Relaxed structures: K2PbHgCl6

In K2PbHgCl6, a fraction x of the K atoms was replaced by Na. Every composition used one cell of 10 atoms with 2 of these sites, and the atoms and the lattice relaxed.

K2PbHgCl6 (R3), relaxed in vdW-DF2 (VASP):
{"group": "R3", "cell": {"a": 7.676, "c": 19.244}, "sites": [["Cl", "9b", 0.0047, 0.3912, 0.5443], ["Cl", "9b", 0.0256, 0.6241, 0.0401], ["Hg", "3a", 0, 0, 0.2791], ["K", "3a", 0, 0, 0.4968], ["K", "3a", 0, 0, 0.9969], ["Pb", "3a", 0, 0, 0.7789]]}

K2PbHgCl6 (R3), relaxed in LAK (VASP):
{"group": "R3", "cell": {"a": 7.551, "c": 18.922}, "sites": [["Cl", "9b", 0.003, 0.3955, 0.544], ["Cl", "9b", 0.0264, 0.6201, 0.0395], ["Hg", "3a", 0, 0, 0.2797], ["K", "3a", 0, 0, 0.4979], ["K", "3a", 0, 0, 0.9976], ["Pb", "3a", 0, 0, 0.7794]]}

KNaPbHgCl6 (R3), relaxed in PBEsol (our DFT code):
{"group": "R3", "cell": {"a": 7.204, "c": 19.0}, "sites": [["Cl", "9b", 0.0093, 0.4059, 0.5474], ["Cl", "9b", 0.0115, 0.7083, 0.3732], ["Hg", "3a", 0, 0, 0.2859], ["K", "3a", 0, 0, 0.497], ["Na", "3a", 0, 0, 0.9818], ["Pb", "3a", 0, 0, 0.7783]]}

KNaPbHgCl6 (R3), relaxed in vdW-DF2 (VASP):
{"group": "R3", "cell": {"a": 7.371, "c": 19.592}, "sites": [["Cl", "9b", 0.0065, 0.6974, 0.6247], ["Cl", "9b", 0.0591, 0.35, 0.784], ["Hg", "3a", 0, 0, 0.7163], ["K", "3a", 0, 0, 0.5085], ["Na", "3a", 0, 0, 0.0201], ["Pb", "3a", 0, 0, 0.2243]]}

KNaPbHgCl6 (R3), relaxed in LAK (VASP):
{"group": "R3", "cell": {"a": 7.242, "c": 19.297}, "sites": [["Cl", "9b", 0.0059, 0.6995, 0.6249], ["Cl", "9b", 0.0644, 0.3479, 0.7845], ["Hg", "3a", 0, 0, 0.7149], ["K", "3a", 0, 0, 0.5067], ["Na", "3a", 0, 0, 0.0213], ["Pb", "3a", 0, 0, 0.2239]]}

KNaPbHgCl6 (R3), relaxed in HSE06 (VASP):
{"group": "R3", "cell": {"a": 7.269, "c": 19.336}, "sites": [["Cl", "9b", 0.0094, 0.4053, 0.5483], ["Cl", "9b", 0.013, 0.7079, 0.3729], ["Hg", "3a", 0, 0, 0.2852], ["K", "3a", 0, 0, 0.4966], ["Na", "3a", 0, 0, 0.9816], ["Pb", "3a", 0, 0, 0.7781]]}

Na2PbHgCl6 (R3), relaxed in PBEsol (our DFT code):
{"group": "R3", "cell": {"a": 7.006, "c": 18.777}, "sites": [["Cl", "9b", 0.0101, 0.3624, 0.5491], ["Cl", "9b", 0.041, 0.6694, 0.0442], ["Hg", "3a", 0, 0, 0.2816], ["Na", "3a", 0, 0, 0.483], ["Na", "3a", 0, 0, 0.9807], ["Pb", "3a", 0, 0, 0.7798]]}

Na2PbHgCl6 (R3), relaxed in vdW-DF2 (VASP):
{"group": "R3", "cell": {"a": 7.146, "c": 19.252}, "sites": [["Cl", "9b", 0.0033, 0.3175, 0.1161], ["Cl", "9b", 0.0216, 0.712, 0.6199], ["Hg", "3a", 0, 0, 0.7219], ["Na", "3a", 0, 0, 0.0216], ["Na", "3a", 0, 0, 0.5202], ["Pb", "3a", 0, 0, 0.2235]]}

Na2PbHgCl6 (R3), relaxed in LAK (VASP):
{"group": "R3", "cell": {"a": 7.02, "c": 18.93}, "sites": [["Cl", "9b", 0.0015, 0.3156, 0.8836], ["Cl", "9b", 0.0481, 0.6895, 0.0468], ["Hg", "3a", 0, 0, 0.2789], ["Na", "3a", 0, 0, 0.4812], ["Na", "3a", 0, 0, 0.9778], ["Pb", "3a", 0, 0, 0.7761]]}

Na2PbHgCl6 (R3), relaxed in HSE06 (VASP):
{"group": "R3", "cell": {"a": 7.061, "c": 19.047}, "sites": [["Cl", "9b", 0.0099, 0.3604, 0.5497], ["Cl", "9b", 0.0401, 0.669, 0.0443], ["Hg", "3a", 0, 0, 0.2804], ["Na", "3a", 0, 0, 0.4823], ["Na", "3a", 0, 0, 0.981], ["Pb", "3a", 0, 0, 0.7793]]}
